Relaxed structures: CaY2Cu2Al7

In CaY2Cu2Al7, one Al atom in 28 (6-fold site) was replaced by Ga or Cd. All runs used one cell of 48 atoms, in which the atoms and the lattice relaxed.

CaY2Cu2Al7 (R-3m), relaxed in r2SCAN:
{"group": "R-3m", "cell": {"a": 5.514, "c": 25.374}, "sites": [["Al", "3b", 0, 0, 0.5], ["Al", "18h", 0.0062, 0.5031, 0.9216], ["Ca", "3a", 0, 0, 0], ["Cu", "6c", 0, 0, 0.3352], ["Y", "6c", 0, 0, 0.1426]]}

CaY2Cu2Al7 (R-3m), relaxed in PBEsol:
{"group": "R-3m", "cell": {"a": 5.488, "c": 25.235}, "sites": [["Al", "3b", 0, 0, 0.5], ["Al", "18h", 0.0064, 0.5032, 0.9215], ["Ca", "3a", 0, 0, 0], ["Cu", "6c", 0, 0, 0.3352], ["Y", "6c", 0, 0, 0.1427]]}

CaY2Cu2Al7 (R-3m), relaxed in r2SCAN+rVV10:
{"group": "R-3m", "cell": {"a": 5.501, "c": 25.323}, "sites": [["Al", "3b", 0, 0, 0.5], ["Al", "18h", 0.0061, 0.5031, 0.9216], ["Ca", "3a", 0, 0, 0], ["Cu", "6c", 0, 0, 0.3352], ["Y", "6c", 0, 0, 0.1426]]}

CaY2Cu2Al7 (R-3m), relaxed in HSE06:
{"group": "R-3m", "cell": {"a": 5.533, "c": 25.466}, "sites": [["Al", "3b", 0, 0, 0.5], ["Al", "18h", 0.0068, 0.5034, 0.9208], ["Ca", "3a", 0, 0, 0], ["Cu", "6c", 0, 0, 0.3355], ["Y", "6c", 0, 0, 0.1422]]}

CaY2Cu2Al7 (R-3m), relaxed in HISS:
{"group": "R-3m", "cell": {"a": 5.526, "c": 25.431}, "sites": [["Al", "3b", 0, 0, 0.5], ["Al", "18h", 0.0067, 0.5033, 0.9208], ["Ca", "3a", 0, 0, 0], ["Cu", "6c", 0, 0, 0.3354], ["Y", "6c", 0, 0, 0.1422]]}

Ga substituting for Al (6-fold site) in CaY2Cu2Al7 (R-3m), 1 in 28, relaxed in r2SCAN:
{"group": "R-3m", "cell": {"a": 11.016, "c": 25.386}, "sites": [["Al", "9e", 0, 0.5, 0], ["Al", "18h", 0.0819, 0.1637, 0.2451], ["Al", "18h", 0.0848, 0.1695, 0.0885], ["Al", "36i", 0.0034, 0.252, 0.5786], ["Ca", "3b", 0, 0, 0.5], ["Ca", "9d", 0, 0.5, 0.5], ["Cu", "6c", 0, 0, 0.1648], ["Cu", "18h", 0.0008, 0.5004, 0.1646], ["Ga", "3a", 0, 0, 0], ["Y", "6c", 0, 0, 0.3574], ["Y", "18h", 0.0006, 0.5003, 0.6426]]}

Ga substituting for Al (6-fold site) in CaY2Cu2Al7 (R-3m), 1 in 28, relaxed in PBEsol:
{"group": "R-3m", "cell": {"a": 10.965, "c": 25.239}, "sites": [["Al", "9e", 0, 0.5, 0], ["Al", "18h", 0.0818, 0.1635, 0.2452], ["Al", "18h", 0.0848, 0.1696, 0.0883], ["Al", "36i", 0.0035, 0.2521, 0.5787], ["Ca", "3b", 0, 0, 0.5], ["Ca", "9d", 0, 0.5, 0.5], ["Cu", "6c", 0, 0, 0.1647], ["Cu", "18h", 0.0008, 0.5004, 0.1646], ["Ga", "3a", 0, 0, 0], ["Y", "6c", 0, 0, 0.3573], ["Y", "18h", 0.0006, 0.5003, 0.6427]]}

Ga substituting for Al (6-fold site) in CaY2Cu2Al7 (R-3m), 1 in 28, relaxed in r2SCAN+rVV10:
{"group": "R-3m", "cell": {"a": 10.99, "c": 25.333}, "sites": [["Al", "9e", 0, 0.5, 0], ["Al", "18h", 0.0819, 0.1637, 0.2451], ["Al", "18h", 0.0847, 0.1695, 0.0885], ["Al", "36i", 0.0034, 0.252, 0.5786], ["Ca", "3b", 0, 0, 0.5], ["Ca", "9d", 0, 0.5, 0.5], ["Cu", "6c", 0, 0, 0.1648], ["Cu", "18h", 0.0008, 0.5004, 0.1646], ["Ga", "3a", 0, 0, 0], ["Y", "6c", 0, 0, 0.3573], ["Y", "18h", 0.0006, 0.5003, 0.6427]]}

Ga substituting for Al (6-fold site) in CaY2Cu2Al7 (R-3m), 1 in 28, relaxed in HSE06:
{"group": "R-3m", "cell": {"a": 11.057, "c": 25.481}, "sites": [["Al", "9e", 0, 0.5, 0], ["Al", "18h", 0.0817, 0.1634, 0.2459], ["Al", "18h", 0.085, 0.1699, 0.0877], ["Al", "36i", 0.0038, 0.2522, 0.5794], ["Ca", "3b", 0, 0, 0.5], ["Ca", "9d", 0, 0.5, 0.5], ["Cu", "6c", 0, 0, 0.1646], ["Cu", "18h", 0.0008, 0.5004, 0.1643], ["Ga", "3a", 0, 0, 0], ["Y", "6c", 0, 0, 0.3577], ["Y", "18h", 0.0004, 0.5002, 0.6423]]}

Ga substituting for Al (6-fold site) in CaY2Cu2Al7 (R-3m), 1 in 28, relaxed in HISS:
{"group": "R-3m", "cell": {"a": 11.041, "c": 25.449}, "sites": [["Al", "9e", 0, 0.5, 0], ["Al", "18h", 0.0817, 0.1635, 0.2459], ["Al", "18h", 0.0849, 0.1698, 0.0877], ["Al", "36i", 0.0037, 0.2523, 0.5794], ["Ca", "3b", 0, 0, 0.5], ["Ca", "9d", 0, 0.5, 0.5], ["Cu", "6c", 0, 0, 0.1646], ["Cu", "18h", 0.0009, 0.5004, 0.1643], ["Ga", "3a", 0, 0, 0], ["Y", "6c", 0, 0, 0.3577], ["Y", "18h", 0.0004, 0.5002, 0.6424]]}

Cd substituting for Al (6-fold site) in CaY2Cu2Al7 (R-3m), 1 in 28, relaxed in r2SCAN:
{"group": "R-3m", "cell": {"a": 11.054, "c": 25.417}, "sites": [["Al", "9e", 0, 0.5, 0], ["Al", "18h", 0.0819, 0.1638, 0.245], ["Al", "18h", 0.0854, 0.1708, 0.0895], ["Al", "36i", 0.003, 0.2515, 0.5785], ["Ca", "3b", 0, 0, 0.5], ["Ca", "9d", 0, 0.5, 0.5], ["Cd", "3a", 0, 0, 0], ["Cu", "6c", 0, 0, 0.1653], ["Cu", "18h", 0.0018, 0.5009, 0.1646], ["Y", "6c", 0, 0, 0.3578], ["Y", "18h", 0.0027, 0.5014, 0.3578]]}

Cd substituting for Al (6-fold site) in CaY2Cu2Al7 (R-3m), 1 in 28, relaxed in PBEsol:
{"group": "R-3m", "cell": {"a": 11.0, "c": 25.27}, "sites": [["Al", "9e", 0, 0.5, 0], ["Al", "18h", 0.0818, 0.1636, 0.2451], ["Al", "18h", 0.0854, 0.1708, 0.0892], ["Al", "36i", 0.0032, 0.2517, 0.5786], ["Ca", "3b", 0, 0, 0.5], ["Ca", "9d", 0, 0.5, 0.5], ["Cd", "3a", 0, 0, 0], ["Cu", "6c", 0, 0, 0.1652], ["Cu", "18h", 0.0019, 0.501, 0.1646], ["Y", "6c", 0, 0, 0.3576], ["Y", "18h", 0.0026, 0.5013, 0.3576]]}

Cd substituting for Al (6-fold site) in CaY2Cu2Al7 (R-3m), 1 in 28, relaxed in r2SCAN+rVV10:
{"group": "R-3m", "cell": {"a": 11.027, "c": 25.362}, "sites": [["Al", "9e", 0, 0.5, 0], ["Al", "18h", 0.0819, 0.1638, 0.245], ["Al", "18h", 0.0854, 0.1707, 0.0895], ["Al", "36i", 0.003, 0.2515, 0.5785], ["Ca", "3b", 0, 0, 0.5], ["Ca", "9d", 0, 0.5, 0.5], ["Cd", "3a", 0, 0, 0], ["Cu", "6c", 0, 0, 0.1653], ["Cu", "18h", 0.0018, 0.5009, 0.1646], ["Y", "6c", 0, 0, 0.3577], ["Y", "18h", 0.0026, 0.5013, 0.3578]]}

Cd substituting for Al (6-fold site) in CaY2Cu2Al7 (R-3m), 1 in 28, relaxed in HSE06:
{"group": "R-3m", "cell": {"a": 11.095, "c": 25.512}, "sites": [["Al", "9e", 0, 0.5, 0], ["Al", "18h", 0.0817, 0.1634, 0.2459], ["Al", "18h", 0.0856, 0.1713, 0.0888], ["Al", "36i", 0.0032, 0.2516, 0.5793], ["Ca", "3b", 0, 0, 0.5], ["Ca", "9d", 0, 0.5, 0.5], ["Cd", "3a", 0, 0, 0], ["Cu", "6c", 0, 0, 0.1652], ["Cu", "18h", 0.0016, 0.5008, 0.1644], ["Y", "6c", 0, 0, 0.3583], ["Y", "18h", 0.0028, 0.5014, 0.3582]]}

Cd substituting for Al (6-fold site) in CaY2Cu2Al7 (R-3m), 1 in 28, relaxed in HISS:
{"group": "R-3m", "cell": {"a": 11.081, "c": 25.48}, "sites": [["Al", "9e", 0, 0.5, 0], ["Al", "18h", 0.0818, 0.1635, 0.2459], ["Al", "18h", 0.0856, 0.1712, 0.0889], ["Al", "36i", 0.0031, 0.2516, 0.5793], ["Ca", "3b", 0, 0, 0.5], ["Ca", "9d", 0, 0.5, 0.5], ["Cd", "3a", 0, 0, 0], ["Cu", "6c", 0, 0, 0.1653], ["Cu", "18h", 0.0016, 0.5008, 0.1644], ["Y", "6c", 0, 0, 0.3583], ["Y", "18h", 0.0028, 0.5014, 0.3582]]}
